Computed properties of CaCrO4 (Imma)

CaCrO4 was derived from BaCrO4 (Pnma) by replacing Ba by Ca.

We optimised the atoms and lattice with plane-wave r2SCAN in VASP, keeping the symmetry. We then ran the hybrid HSE06 (VASP) on the result. For comparison we relaxed it with PBEsol (VASP) and the machine-learned potential PET-OMAD-S.

Computing times, on virtual CPUs of a shared Intel Xeon server
Method | k-points | One run
r2SCAN (VASP) | 3×4×3 | 3.1 min on 8 CPUs
PBEsol (VASP) | 3×4×3 | 4.5 min on 2 CPUs
LAK (VASP) | 3×4×3 | 16 min on 2 CPUs
r2SCANh (VASP) | 2×2×2 | 15 min on 12 CPUs
HSE06 (VASP) | 2×2×2 | 14 min on 16 CPUs
PET-OMAD-S | n/a | under 1 s on 1 CPU
One run is the wall time to compute the 24-atom cell from scratch, at fixed geometry with those k-points, plus any analysis of its bands, orbitals and charges, which differs between methods.

An atom moved by 0.9 Å as the cell relaxed, so its bonds may not be those that it was built with. The cell's proportions changed by 28% as it relaxed. The properties listed below are for a state with no moment on Cr. Optical values are for the mean permittivity over polarisations, from direct transitions, broadened by 0.1 eV or more, and lack excitons, local fields and phonons. They have a k-mesh of their own (4×6×4), which can leave them a few per cent off. For HSE06 they come from the transitions of r2SCAN, all moved by the difference between the direct gaps, which can jump by a few tenths of an eV where that gap changes its k-point or its bands. The onset of absorption is not the band gap. In tests on known crystals, it was typically 23% too low in PBEsol and 8% too low in r2SCAN, but 9% too high with the hybrid HSE06. In tests on transparent crystals, the index at 589 nm was typically 11% too high in PBEsol and 6% too high in r2SCAN, and 3 or 4% off with the hybrid HSE06. In tests on known crystals, the index and extinction at 193 nm were typically 0.1 off, and at times 0.6. A method whose gap is too narrow can find absorption in a crystal that is really transparent at that wavelength.

The crystal is orthorhombic, Imma (No. 74), with a = 5.677 Å, b = 7.641 Å, c = 7.710 Å. Its sites are O 8h (0, 0.074, 0.297), 8i (0.248, 1/4, 0.536); Cr 4e (0, 1/4, 0.419); Ca 4a (0, 0, 0). Ca has 6 O at 2.36 to 2.40 Å; Cr has 4 O at 1.64 to 1.67 Å.

Band gap (eV): r2SCAN gives 2.68, HSE06 gives 3.90, PBEsol gives 2.55
Formation energy (eV/atom): r2SCAN gives −2.416, PBEsol gives −2.401
Volume per atom (Å³): r2SCAN gives 13.93, PBEsol gives 13.83, PET-OMAD-S gives 13.76
Onset of strong absorption (10 per μm), in eV: r2SCAN gives 2.93, HSE06 gives 4.10, PBEsol gives 2.79
Reflectance at 589 nm (%): r2SCAN gives 17.2, HSE06 gives 13.0, PBEsol gives 18.8
Refractive index at 589 nm: r2SCAN gives 2.42, HSE06 gives 2.13, PBEsol gives 2.53
Extinction coefficient at 193 nm: r2SCAN gives 1.03, HSE06 gives 1.11, PBEsol gives 1.29
Bulk modulus (GPa): PET-OMAD-S gives 39

In r2SCAN the valence edge is mainly O p; the conduction edge is mainly Cr d and O p.

At 0 K, PET-OMAD-S finds no imaginary vibration in a supercell of 48 atoms.